Relaxed structures: CsAsF4

In CsAsF4, every As atom was replaced by P, Sb or Bi. Each began in the structure of CsAsF4, and the atoms and the lattice relaxed within its symmetry.

CsAsF4 (C2), relaxed in HSE06 (VASP):
{"group": "C2", "cell": {"a": 8.499, "b": 5.021, "c": 6.853, "beta": 113.91}, "sites": [["As", "2b", 0, 0.4799, 0.5], ["Cs", "2a", 0, 0.0066, 0], ["F", "4c", 0.1022, 0.5181, 0.8055], ["F", "4c", 0.1515, 0.718, 0.4979]]}

CsAsF4 (C2), relaxed in LDA (SIESTA) (doubtful: it relaxed to a cell whose proportions differ from the given one's by over 8%):
{"group": "C2", "cell": {"a": 7.549, "b": 4.816, "c": 6.532, "beta": 108.02}, "sites": [["As", "2b", 0, 0.4699, 0.5], ["Cs", "2a", 0, 0, 0], ["F", "4c", 0.1017, 0.5077, 0.8129], ["F", "4c", 0.1664, 0.7367, 0.4844]]}

CsPF4 (C2), relaxed in PBEsol (GPAW):
{"group": "C2", "cell": {"a": 8.691, "b": 5.06, "c": 6.368, "beta": 116.87}, "sites": [["Cs", "2a", 0, 0.0204, 0], ["F", "4c", 0.1038, 0.5224, 0.8154], ["F", "4c", 0.1429, 0.7018, 0.5014], ["P", "2b", 0, 0.49, 0.5]]}

CsPF4 (C2), relaxed in HSE06 (VASP):
{"group": "C2", "cell": {"a": 8.804, "b": 5.157, "c": 6.413, "beta": 116.19}, "sites": [["Cs", "2a", 0, 0.023, 0], ["F", "4c", 0.1025, 0.5255, 0.8073], ["F", "4c", 0.1374, 0.6959, 0.4966], ["P", "2b", 0, 0.493, 0.5]]}

CsPF4 (C2), relaxed in LDA (SIESTA):
{"group": "C2", "cell": {"a": 7.95, "b": 4.995, "c": 5.953, "beta": 113.15}, "sites": [["Cs", "2a", 0, 0.0221, 0], ["F", "4c", 0.1023, 0.5226, 0.8271], ["F", "4c", 0.1548, 0.7032, 0.4952], ["P", "2b", 0, 0.485, 0.5]]}

CsSbF4 (C2), relaxed in PBEsol (GPAW):
{"group": "C2", "cell": {"a": 7.917, "b": 4.963, "c": 6.914, "beta": 107.16}, "sites": [["Cs", "2a", 0, 0.9932, 0], ["F", "4c", 0.1113, 0.5149, 0.8096], ["F", "4c", 0.161, 0.7402, 0.4691], ["Sb", "2b", 0, 0.4554, 0.5]]}

CsSbF4 (C2), relaxed in HSE06 (VASP):
{"group": "C2", "cell": {"a": 8.089, "b": 5.075, "c": 7.005, "beta": 107.56}, "sites": [["Cs", "2a", 0, 0.9916, 0], ["F", "4c", 0.1115, 0.5199, 0.8047], ["F", "4c", 0.1586, 0.734, 0.4692], ["Sb", "2b", 0, 0.4594, 0.5]]}

CsSbF4 (C2), relaxed in LDA (SIESTA) (doubtful: it relaxed to a cell whose proportions differ from the given one's by over 8%):
{"group": "C2", "cell": {"a": 7.42, "b": 4.564, "c": 7.072, "beta": 105.29}, "sites": [["Cs", "2a", 0, 0.983, 0], ["F", "4c", 0.1099, 0.4957, 0.8053], ["F", "4c", 0.1624, 0.7772, 0.4636], ["Sb", "2b", 0, 0.4301, 0.5]]}

CsBiF4 (C2), relaxed in PBEsol (GPAW):
{"group": "C2", "cell": {"a": 7.328, "b": 4.359, "c": 7.908, "beta": 106.58}, "sites": [["Bi", "2b", 0, 0.4286, 0.5], ["Cs", "2a", 0, 0.9418, 0], ["F", "4c", 0.0993, 0.4466, 0.7935], ["F", "4c", 0.155, 0.8476, 0.4547]]}

CsBiF4 (C2), relaxed in HSE06 (VASP) (doubtful: it relaxed to a cell whose proportions differ from the given one's by over 8%):
{"group": "C2", "cell": {"a": 7.442, "b": 4.754, "c": 7.705, "beta": 105.6}, "sites": [["Bi", "2b", 0, 0.4425, 0.5], ["Cs", "2a", 0, 0.9653, 0], ["F", "4c", 0.0967, 0.4766, 0.7977], ["F", "4c", 0.1679, 0.7989, 0.4739]]}

CsSbF4 (C2), held on the lattice of CsAsF4, relaxed in r2SCAN (VASP):
{"group": "C2", "cell": {"a": 8.324, "b": 4.947, "c": 6.722, "beta": 114.06}, "sites": [["Cs", "2a", 0, 0.0083, 0], ["F", "4c", 0.1074, 0.5221, 0.8292], ["F", "4c", 0.1659, 0.7283, 0.5015], ["Sb", "2b", 0, 0.4496, 0.5]]}

CsSbF4 (C2), held on the lattice of CsAsF4, relaxed in PBEsol (GPAW):
{"group": "C2", "cell": {"a": 8.24, "b": 4.948, "c": 6.758, "beta": 113.27}, "sites": [["Cs", "2a", 0, 0.003, 0], ["F", "4c", 0.1086, 0.5173, 0.8285], ["F", "4c", 0.1659, 0.7339, 0.4977], ["Sb", "2b", 0, 0.4534, 0.5]]}

CsSbF4 (C2), held on the lattice of CsAsF4, relaxed in HSE06 (VASP):
{"group": "C2", "cell": {"a": 8.518, "b": 5.023, "c": 6.876, "beta": 114.19}, "sites": [["Cs", "2a", 0, 0.0027, 0], ["F", "4c", 0.1094, 0.5212, 0.824], ["F", "4c", 0.1616, 0.7287, 0.4974], ["Sb", "2b", 0, 0.4563, 0.5]]}

CsSbF4 (C2), held on the lattice of CsAsF4, relaxed in LDA (SIESTA):
{"group": "C2", "cell": {"a": 7.608, "b": 4.792, "c": 6.621, "beta": 110.45}, "sites": [["Cs", "2a", 0, 0.9962, 0], ["F", "4c", 0.1036, 0.5058, 0.8324], ["F", "4c", 0.1739, 0.7575, 0.4967], ["Sb", "2b", 0, 0.4361, 0.5]]}
